Computed properties of HfTiV2Ge2 (Cmcm)

HfTiV2Ge2 was built from HfTiV2Ge2 (I4mm) by rearranging the Ti and Hf atoms into a pattern of space group Cmcm.

Method
We optimised the atoms and lattice with plane-wave r2SCAN in VASP, keeping the symmetry. For comparison we relaxed it with PBEsol (Quantum ESPRESSO) and the machine-learned potential PET-OMAD-S.

Computing times, on virtual CPUs of a shared AMD EPYC server
Method | k-points | One run
r2SCAN (VASP) | 6×6×6 | not given
r2SCAN (GPAW) | 6×6×6 | 7.4 min on 8 CPUs
PBEsol (Quantum ESPRESSO) | 6×6×6 | not given
PET-OMAD-S | n/a | under 1 s on 1 CPU
One run is the wall time to compute the 12-atom cell from scratch, at fixed geometry with those k-points, plus any analysis of its bands, orbitals and charges, which differs between methods.

The density of states is a broadened average over interpolated bands, and can be 20% or more from the value at the Fermi level itself. The k-mesh alone can make changes of about 3% in the density of states, so its trend here is hardly resolved.

Properties
Property | Method and value
Formation energy (eV/atom) | r2SCAN gives −0.647, PBEsol gives −0.635, PET-OMAD-S gives −0.633
Volume per atom (Å³) | r2SCAN gives 15.75, PBEsol gives 15.41, PET-OMAD-S gives 15.43
Bulk modulus (GPa) | PET-OMAD-S gives 152
Density of states within 0.4 eV of E_F (states/eV per atom) | r2SCAN gives 0.56, PBEsol gives 0.62

It has no band gap in r2SCAN, and the states at the Fermi level are mainly V d and Ti d.

Stability
At 0 K, PET-OMAD-S finds a vibration that is very soft or unstable. In r2SCAN another ordering, of space group I4mm, lies 3 meV/atom lower.

Structure
The crystal is orthorhombic (Cmcm). Its primitive cell in extended XYZ format, in Å:
12
Lattice="-3.6521 3.6521 0 -3.6512 -3.6512 0 1.8256 1.8256 7.0859" pbc="T T T"
Ti 0 0 4.998
Ti -3.652 0 0.023
Hf -3.652 0 5.026
Hf -1.826 -1.826 7.081
V -3.652 1.826 2.51
V -3.651 -1.825 2.51
V -5.477 0.001 2.51
V -1.826 0 2.51
Ge -1.826 1.826 0.669
Ge -1.826 -1.826 0.628
Ge -1.826 1.826 4.392
Ge -1.826 -1.826 4.351